Relaxed structures from a DFT study of Li on In's site in ZnInGaO4 (R3m); ordered model

They can include metastable forms, forms that only their symmetry keeps from distorting, and reference structures, such as a clean host or a free molecule. Many lattices were held, and may come from another functional.

A supercell with the defect (9 Ga, 8 In, 1 Li, 36 O and 9 Zn atoms, charge -2), relaxed in r2SCAN:
63
Lattice="-4.9757 -8.6182 0 -9.9514 0 0 3.3171 -3.8303 -8.603" pbc="T T T"
Zn -11.605 -12.444 -8.599
O -8.291 -10.531 -8.056
O -4.979 -10.534 -8.059
O -6.638 -7.66 -8.059
O -1.657 -10.526 -8.024
O -3.308 -7.654 -8.031
O -0.009 -7.653 -8.039
O -4.97 -4.788 -8.024
O -1.658 -4.798 -8.039
O 1.652 -4.79 -8.041
Ga -8.288 -10.531 -6.078
Ga -4.98 -10.532 -6.084
O -9.937 -9.573 -6.121
O -6.635 -9.576 -6.131
O -3.336 -9.575 -6.117
Ga -9.951 -7.662 -6.061
Ga -6.635 -7.665 -6.084
Ga -3.324 -7.665 -6.062
O -8.291 -6.717 -6.123
O -4.984 -6.721 -6.117
O -1.661 -6.705 -6.066
Ga -1.659 -4.787 -6.061
O -6.64 -3.834 -6.132
O -3.307 -3.82 -6.121
O -0.011 -3.822 -6.124
Ga -11.615 -10.537 -6.031
Ga -8.293 -4.788 -6.033
Ga -4.981 -4.791 -6.031
O -9.941 -7.667 -4.116
O -6.636 -7.684 -4.142
O -3.331 -7.668 -4.112
O -8.348 -4.819 -4.144
O -4.92 -4.821 -4.144
O -1.659 -4.776 -4.116
O -3.297 -1.903 -4.143
O -0.022 -1.904 -4.143
O -6.636 -1.85 -4.144
In -11.612 -6.704 -3.056
In -13.245 -9.621 -3.038
In -9.976 -9.621 -3.045
In -6.632 -9.574 -3.031
In -8.263 -6.658 -3.042
In -5.004 -6.659 -3.038
In -9.898 -3.826 -3.042
Li -6.633 -3.83 -3.024
In -3.368 -3.829 -3.045
O -11.607 -8.599 -1.965
O -8.299 -8.614 -1.992
O -4.968 -8.613 -1.978
O -9.968 -5.754 -1.977
O -6.633 -5.806 -1.97
O -3.299 -5.752 -1.965
O -1.659 -2.879 -1.992
O -8.346 -2.84 -1.97
O -4.921 -2.841 -1.981
Zn -4.987 -2.878 -0.066
Zn -8.295 -8.621 -0.022
Zn -9.949 -5.742 -0.019
Zn -6.627 -5.731 -0.05
Zn -3.325 -5.741 0
Zn -8.278 -2.87 -0.049
Zn -1.664 -2.87 -0.022
Zn -6.635 -0.006 0

A supercell with the defect (25 Ga, 24 In, 1 Li, 100 O and 25 Zn atoms, charge -2), relaxed in r2SCAN:
175
Lattice="-8.2929 -4.7879 8.603 0 9.5758 8.603 -8.2929 4.7879 -8.603" pbc="T T T"
Zn -8.293 4.788 -8.561
O -8.293 4.788 -6.17
Ga -9.951 3.831 -6.043
Ga -6.635 3.831 -6.043
Ga -8.293 6.702 -6.043
O -10.001 3.802 -4.162
O -6.585 3.802 -4.162
O -8.293 6.76 -4.162
In -9.914 1.978 -3.053
In -6.672 1.978 -3.052
In -11.537 4.789 -3.053
In -5.049 4.789 -3.053
In -9.916 7.596 -3.052
In -6.67 7.596 -3.053
In -13.251 1.925 -3.04
In -3.335 1.925 -3.04
Li -8.292 4.789 -3.038
In -8.293 10.513 -3.04
O -8.293 2.815 -1.976
O -11.618 2.868 -1.973
O -4.968 2.868 -1.973
O -10.001 5.774 -1.976
O -6.585 5.774 -1.976
O -8.293 8.627 -1.973
Zn -8.293 2.893 -0.065
Zn -9.934 5.736 -0.065
Zn -6.652 5.736 -0.066
Zn -13.26 0 0.008
Zn -9.944 0.016 -0.025
Zn -6.642 0.016 -0.025
Zn -3.326 0 0.008
Zn -14.923 2.88 0.008
Zn -11.591 2.884 -0.015
Zn -4.995 2.884 -0.014
Zn -1.663 2.88 0.008
Zn -13.251 5.744 -0.025
Zn -3.335 5.744 -0.025
Zn -11.6 8.603 -0.025
Zn -8.293 8.596 -0.014
Zn -4.986 8.603 -0.025
Zn -9.956 11.483 0.008
Zn -6.63 11.483 0.008
O -13.25 1.926 0.539
O -3.336 1.926 0.539
O -8.293 10.512 0.539
O -9.942 1.917 0.57
O -6.644 1.917 0.57
O -11.604 4.795 0.57
O -8.293 4.788 0.582
O -4.982 4.795 0.569
O -9.955 7.652 0.569
O -6.631 7.652 0.569
Ga -11.61 -0.953 2.533
Ga -8.293 -0.956 2.534
Ga -4.976 -0.953 2.533
O -13.25 0.013 2.461
O -9.946 0 2.523
O -6.64 0 2.522
O -3.336 0.013 2.461
Ga -13.257 1.922 2.517
Ga -9.946 1.918 2.529
Ga -6.64 1.918 2.529
Ga -3.329 1.922 2.517
O -14.907 2.882 2.461
O -11.596 2.881 2.509
O -8.293 2.875 2.543
O -4.99 2.881 2.508
O -1.679 2.882 2.461
Ga -14.923 4.786 2.533
Ga -11.605 4.791 2.529
Ga -8.293 4.788 2.53
Ga -4.981 4.791 2.529
Ga -1.663 4.786 2.533
O -13.266 5.75 2.523
O -9.95 5.744 2.543
O -6.636 5.744 2.543
O -3.32 5.75 2.522
Ga -13.267 7.66 2.534
Ga -9.952 7.654 2.529
Ga -6.634 7.654 2.529
Ga -3.318 7.66 2.534
O -11.612 8.613 2.522
O -8.293 8.602 2.508
O -4.974 8.614 2.522
Ga -11.606 10.531 2.533
Ga -8.293 10.52 2.517
Ga -4.98 10.531 2.533
O -9.949 11.468 2.461
O -6.637 11.469 2.461
O -11.617 -0.954 4.482
O -8.293 -0.962 4.491
O -4.969 -0.954 4.482
O -13.255 1.923 4.455
O -9.953 1.915 4.486
O -6.633 1.915 4.486
O -3.331 1.923 4.454
O -14.927 4.78 4.482
O -11.611 4.786 4.486
O -8.293 4.788 4.494
O -4.975 4.786 4.486
O -1.659 4.78 4.482
O -13.272 7.663 4.491
O -9.95 7.662 4.486
O -6.635 7.662 4.486
O -3.314 7.663 4.491
O -11.603 10.537 4.482
O -8.293 10.517 4.454
O -4.983 10.537 4.482
In -8.293 -2.872 5.58
In -9.966 -0.002 5.557
In -6.62 -0.002 5.557
In -11.628 2.863 5.556
In -8.293 2.869 5.554
In -4.958 2.862 5.555
In -13.278 5.733 5.557
In -9.954 5.747 5.554
In -6.631 5.747 5.554
In -3.308 5.733 5.557
In -14.927 8.618 5.58
In -11.604 8.632 5.557
In -8.293 8.638 5.555
In -4.982 8.632 5.557
In -1.659 8.618 5.581
O -9.954 -1.914 6.627
O -6.631 -1.914 6.627
O -11.614 0.953 6.612
O -8.293 0.956 6.617
O -4.972 0.953 6.612
O -13.275 3.829 6.612
O -9.955 3.828 6.62
O -6.631 3.828 6.62
O -3.311 3.829 6.612
O -14.928 6.7 6.627
O -11.612 6.704 6.617
O -8.293 6.707 6.62
O -4.974 6.704 6.617
O -1.658 6.7 6.627
O -13.266 9.578 6.627
O -9.954 9.582 6.612
O -6.632 9.582 6.612
O -3.32 9.578 6.627
Zn -8.293 0.961 8.591
Zn -9.955 3.828 8.592
Zn -6.631 3.828 8.592
Zn -11.607 6.701 8.591
Zn -8.293 6.707 8.592
Zn -4.979 6.701 8.591
O -8.293 -2.854 9.158
O -9.957 0.023 9.155
O -6.629 0.023 9.155
O -11.611 2.872 9.162
O -8.293 2.879 9.164
O -4.975 2.872 9.162
O -13.251 5.729 9.155
O -9.946 5.742 9.164
O -6.64 5.742 9.164
O -3.335 5.729 9.155
O -14.911 8.609 9.158
O -11.587 8.612 9.155
O -8.293 8.619 9.162
O -4.999 8.612 9.155
O -1.675 8.609 9.158
O -8.293 0.959 11.115
Ga -8.293 2.871 11.141
O -9.951 3.831 11.119
O -6.635 3.831 11.119
Ga -9.953 5.746 11.141
Ga -6.633 5.746 11.141
O -11.608 6.702 11.115
O -8.293 6.702 11.119
O -4.977 6.702 11.115
O -8.293 2.873 13.096
O -9.951 5.745 13.096
O -6.634 5.745 13.096
O -8.293 4.788 15.246

A supercell with the defect (9 Ga, 8 In, 1 Li, 36 O and 9 Zn atoms, charge -2), relaxed in HSE06:
63
Lattice="-4.9688 -8.6062 0 -9.9376 0 0 3.3125 -3.825 -8.6122" pbc="T T T"
O -8.28 -10.517 -8.057
O -4.973 -10.52 -8.06
O -6.629 -7.651 -8.06
O -1.655 -10.514 -8.023
O -3.304 -7.644 -8.036
O -0.007 -7.643 -8.04
O -4.965 -4.78 -8.023
O -1.655 -4.79 -8.041
O 1.651 -4.783 -8.041
Ga -8.277 -10.517 -6.081
Ga -4.973 -10.517 -6.087
O -9.922 -9.559 -6.122
O -6.626 -9.564 -6.13
O -3.334 -9.561 -6.118
Ga -9.936 -7.652 -6.063
Ga -6.626 -7.655 -6.087
Ga -3.32 -7.655 -6.067
O -8.279 -6.71 -6.123
O -4.977 -6.714 -6.118
O -1.658 -6.696 -6.07
Ga -1.656 -4.78 -6.064
O -6.631 -3.829 -6.119
O -3.301 -3.814 -6.122
O -0.012 -3.816 -6.123
Ga -11.599 -10.522 -6.03
Ga -8.281 -4.782 -6.031
Ga -4.974 -4.784 -6.03
O -11.595 -10.441 -4.149
O -9.929 -7.656 -4.118
O -6.627 -7.673 -4.146
O -3.324 -7.657 -4.116
O -8.348 -4.82 -4.147
O -4.902 -4.821 -4.149
O -1.657 -4.771 -4.118
O -3.293 -1.901 -4.147
O -0.021 -1.903 -4.146
In -9.961 -9.606 -3.053
In -11.595 -6.695 -3.063
In -3.361 -3.824 -3.053
In -13.227 -9.607 -3.047
In -6.622 -9.561 -3.042
In -8.251 -6.651 -3.049
In -4.995 -6.652 -3.047
In -9.885 -3.821 -3.049
Li -6.622 -3.824 -3.033
O -11.59 -8.587 -1.977
O -8.284 -8.604 -2.005
O -4.962 -8.602 -1.992
O -6.622 -5.813 -1.979
O -9.953 -5.747 -1.989
O -3.294 -5.745 -1.977
O -1.655 -2.873 -2.005
O -8.344 -2.829 -1.979
O -4.902 -2.831 -1.99
Zn -6.617 -5.727 -0.053
Zn -8.269 -2.865 -0.053
Zn -4.978 -2.873 -0.069
Zn -8.282 -8.61 -0.028
Zn -4.965 -8.603 -0.003
Zn -9.936 -5.735 -0.024
Zn -3.32 -5.734 -0.004
Zn -1.661 -2.865 -0.027
Zn -6.627 -0.007 -0.004

A supercell with the defect (9 Ga, 8 In, 1 Li, 36 O and 9 Zn atoms, charge -2), relaxed in PBEsol:
63
Lattice="-4.9748 -8.6167 0 -9.9497 0 0 3.3166 -3.8296 -8.5971" pbc="T T T"
Zn -11.603 -12.442 -8.59
O -8.29 -10.529 -8.053
O -4.977 -10.532 -8.056
O -6.636 -7.659 -8.056
O -1.658 -10.523 -8.019
O -3.307 -7.653 -8.03
O -0.01 -7.651 -8.036
O -4.968 -4.789 -8.019
O -1.657 -4.798 -8.036
O 1.651 -4.79 -8.036
Ga -8.286 -10.529 -6.074
Ga -4.979 -10.53 -6.08
O -9.934 -9.571 -6.119
O -6.634 -9.576 -6.128
O -3.336 -9.574 -6.114
Ga -9.948 -7.661 -6.057
Ga -6.633 -7.664 -6.08
Ga -3.324 -7.664 -6.06
O -8.289 -6.718 -6.12
O -4.983 -6.721 -6.114
O -1.66 -6.704 -6.061
Ga -1.658 -4.786 -6.057
O -6.638 -3.834 -6.131
O -3.305 -3.819 -6.119
O -0.011 -3.821 -6.121
Ga -11.612 -10.534 -6.023
Ga -8.291 -4.788 -6.024
Ga -4.979 -4.791 -6.023
O -9.939 -7.667 -4.11
O -6.635 -7.683 -4.137
O -3.331 -7.668 -4.107
O -8.341 -4.815 -4.136
O -4.926 -4.817 -4.137
O -1.659 -4.774 -4.11
O -6.634 -1.858 -4.137
O -3.297 -1.904 -4.137
O -0.021 -1.905 -4.137
In -11.61 -6.703 -3.054
In -13.243 -9.62 -3.034
In -9.973 -9.619 -3.042
In -6.63 -9.573 -3.026
In -8.261 -6.658 -3.038
In -5.002 -6.66 -3.034
In -9.896 -3.826 -3.038
Li -6.63 -3.828 -3.02
In -3.367 -3.828 -3.042
O -11.604 -8.599 -1.964
O -8.297 -8.613 -1.989
O -4.966 -8.612 -1.974
O -9.965 -5.754 -1.976
O -6.632 -5.796 -1.972
O -3.299 -5.751 -1.964
O -1.658 -2.879 -1.989
O -8.335 -2.846 -1.972
O -4.929 -2.847 -1.984
Zn -6.625 -5.732 -0.052
Zn -8.278 -2.868 -0.052
Zn -4.984 -2.876 -0.069
Zn -8.292 -8.62 -0.021
Zn -9.947 -5.741 -0.02
Zn -3.325 -5.74 0
Zn -1.663 -2.869 -0.021
Zn -6.634 -0.007 0.001
